Crystal record: TaNb2WC2N2 (Amm2)

TaNb2WC2N2 was derived from TaNb2WN4 (Amm2; itself made from NbN by substitution) by making a 1 + 1 superlattice of N and C (010) planes ({11-20} on the underlying hexagonal axes).

Method
We optimised the atoms and lattice with plane-wave r2SCAN in VASP, keeping the symmetry. For comparison we relaxed it with the machine-learned potential PET-OMAD-S.

Computing times, on virtual CPUs of a shared Intel Xeon server
Method | k-points | One run
r2SCAN (VASP) | 12×7×7 | not given
r2SCAN (GPAW) | 12×7×7 | 6.5 min on 8 CPUs
rSCAN (VASP) | 12×7×7 | not given
PET-OMAD-S | n/a | under 1 s on 1 CPU
One run is the wall time to compute the 8-atom cell from scratch, at fixed geometry with those k-points, plus any analysis of its bands, orbitals and charges, which differs between methods.

The formation energy's elemental references include diamond-cubic C. The density of states is a broadened average over interpolated bands, and can be 20% or more from the value at the Fermi level itself.

Structure
The crystal is orthorhombic (Amm2). Its primitive cell in extended XYZ format, in Å:
8
Lattice="0 -2.8602 0 0 0 -5.9439 5.1327 0 -2.972" pbc="T T T"
C 0.873 0 -1.517
C 0.873 0 -4.426
N 3.422 0 -5.944
N 3.398 0 -2.972
Nb 4.277 -1.43 -4.465
Nb 4.277 -1.43 -7.423
Ta 1.715 -1.43 -5.944
W 1.697 -1.43 -2.972

Properties
Property | Method and value
Formation energy (eV/atom) | r2SCAN gives −0.799, PET-OMAD-S gives −0.805
Volume per atom (Å³) | r2SCAN gives 10.91, PET-OMAD-S gives 10.72
Bulk modulus (GPa) | PET-OMAD-S gives 311
Density of states within 0.4 eV of E_F (states/eV per atom) | r2SCAN gives 0.39

It has no band gap in r2SCAN, and the states at the Fermi level are mainly Nb d and W d.

Stability
At 0 K, PET-OMAD-S finds no imaginary vibration in a supercell of 16 atoms.